Relaxed structures: SnGe2Si3N8

In SnGe2Si3N8, every Sn atom was replaced by Zr or Hf. Each began in the structure of SnGe2Si3N8, and the atoms and the lattice relaxed within its symmetry.

ZrGe2Si3N8 (Cc), relaxed in PBEsol:
{"group": "Cc", "cell": {"a": 8.06, "b": 14.243, "c": 5.938, "beta": 91.47}, "sites": [["Ge", "4a", 0.3309, 0.4156, 0.4994], ["Ge", "4a", 0.4645, 0.3744, 0.0058], ["N", "4a", 0.0085, 0.0008, 0.9891], ["N", "4a", 0.1248, 0.4783, 0.4765], ["N", "4a", 0.1501, 0.1968, 0.4954], ["N", "4a", 0.2215, 0.1563, 0.9369], ["N", "4a", 0.3176, 0.0096, 0.2342], ["N", "4a", 0.3367, 0.3465, 0.2416], ["N", "4a", 0.3666, 0.3262, 0.7326], ["N", "4a", 0.4819, 0.1489, 0.63], ["Si", "4a", 0.0214, 0.4661, 0.2035], ["Si", "4a", 0.2164, 0.0366, 0.9737], ["Si", "4a", 0.3015, 0.2042, 0.6978], ["Zr", "4a", 0.1576, 0.2493, 0.1796]]}

HfGe2Si3N8 (Cc), relaxed in PBEsol:
{"group": "Cc", "cell": {"a": 8.057, "b": 14.207, "c": 5.931, "beta": 91.46}, "sites": [["Ge", "4a", 0.3308, 0.4152, 0.4981], ["Ge", "4a", 0.4643, 0.3744, 0.0053], ["Hf", "4a", 0.1567, 0.2494, 0.1815], ["N", "4a", 0.0083, 0.0011, 0.9885], ["N", "4a", 0.1249, 0.4783, 0.4761], ["N", "4a", 0.1506, 0.1967, 0.4948], ["N", "4a", 0.2217, 0.1574, 0.9392], ["N", "4a", 0.3172, 0.0091, 0.2344], ["N", "4a", 0.3361, 0.3455, 0.2402], ["N", "4a", 0.3678, 0.3263, 0.7313], ["N", "4a", 0.4825, 0.1494, 0.6308], ["Si", "4a", 0.0213, 0.466, 0.2032], ["Si", "4a", 0.2163, 0.0371, 0.9744], ["Si", "4a", 0.3014, 0.2043, 0.6983]]}
